IrAgCd4Al2 (R3m)

IrAgCd4Al2 was built from IrAgCd4In2 (R3m; itself made from Li2PtIn by substitution) by replacing In by Al.

Method
We optimised the atoms and lattice with plane-wave PBEsol in GPAW, keeping the symmetry.

Computing times, on virtual CPUs of a shared server
Method | k-points | One run
PBEsol (GPAW) | 8×8×8 | 4.9 min on 8 CPUs
r2SCAN (VASP) | 8×8×8 | not given
One run is the wall time to compute the 8-atom cell from scratch, at fixed geometry with those k-points, plus any analysis of its bands, orbitals and charges, which differs between methods.

An atom moved by 1.2 Å as the cell relaxed, so its bonds may not be those that it was built with. The cell's proportions changed by 30% as it relaxed. A machine-learned potential finds that this structure, once disturbed, distorts and gains at least 58 meV per atom. The density of states is a broadened average over interpolated bands, and can be 20% or more from the value at the Fermi level itself.

Structure
The crystal is trigonal (R3m). Its primitive cell in POSCAR format:
IrAgCd4Al2
1.0
2.1828 3.7808 0
-2.1828 3.7808 0
0 -2.5205 9.2701
Ag Cd Al Ir
1 4 2 1
Direct
0.0066 0.0066 0.0197
0.237 0.237 0.7109
0.6181 0.6181 0.8543
0.7176 0.7176 0.1527
0.129 0.129 0.3869
0.852 0.852 0.5559
0.4242 0.4242 0.2725
0.5157 0.5157 0.547

Properties
Property | PBEsol
Formation energy (eV/atom) | −0.024
Volume per atom (Å³) | 19.13
Density of states at E_F (states/eV per atom) | 0.38

It has no band gap in PBEsol. The machine-learned potential SevenNet-l3i5 has no result, as it relaxes the parent to another structure.